Crystal record: RuPdCuGa (Pmmm)

This crystal was built from RuPdZnGa (Pmmm) by replacing Zn by Cu.

How was it computed?
r2SCAN: meta-GGA DFT (our DFT code), gave the structure
PBEsol: plane-wave DFT (our DFT code), relaxed for itself

Computing times, on virtual CPUs of a shared AMD EPYC server
Method | k-points | One run
r2SCAN (our DFT code) | 12×9×9 | 44 s on 1 CPU
PBEsol (our DFT code) | 12×9×9 | 28 s on 1 CPU
TPSS (VASP) | 12×9×9 | not given
HSE06 (our DFT code) | 10×7×7 | 55 s on 2 CPUs
HISS (our DFT code) | 10×7×7 | 84 s on 2 CPUs
One run is the wall time to compute the 4-atom cell from scratch, at fixed geometry with those k-points, plus any analysis of its bands, orbitals and charges, which differs between methods.

The plasma energy is the unscreened one, from the bands' slopes on the Fermi surface, which was sampled on a fine grid of its own, and not on the k-mesh. It is not the plasmon's energy, which is shifted by transitions between bands. Among metals that have been measured, Drude fits to optical data mostly come within 10% of such values for simple and noble metals. They are up to about 40% lower for transition metals and their compounds, and lower still for strongly correlated ones. The mean over directions is a root mean square. The resistivity is only the part that phonons cause in a perfect, ordered crystal, by the Boltzmann equation with harmonic phonons and no thermal expansion. In tests, half of 74 compounds measured 1.1 to 2 times r2SCAN's value, or 1.2 to 2.1 times PBEsol's, in part from their defects. A quarter measured more, carbides often several times as much, and a few about a third less than was computed. The mean over directions is the inverse of the mean conductivity, and is near a polycrystal's value.

Where are the atoms?
The crystal is orthorhombic (Pmmm). Its primitive cell in extended XYZ format, in Å:
4
Lattice="3.0344 0 0 0 4.1564 0 0 0 4.2321" pbc="T T T"
Cu 1.517 0 2.116
Ga 1.517 2.078 0
Ru 0 0 0
Pd 0 2.078 2.116

What is known of its stability?
At 0 K, r2SCAN finds no imaginary vibration in a supercell of 144 atoms.

What does the calculation predict?
Method | Formation energy (eV/atom) | Volume per atom (Å³) | Resistivity from phonons at 300 K (mean over directions), in μΩ cm | Drude plasma energy (mean over directions), in eV
r2SCAN | −0.217 | 13.34 | 16.31 | 4.58
PBEsol | −0.213 | 13.17 | 16.32 | 4.53

It has no band gap in r2SCAN. It has none in HSE06 or HISS either.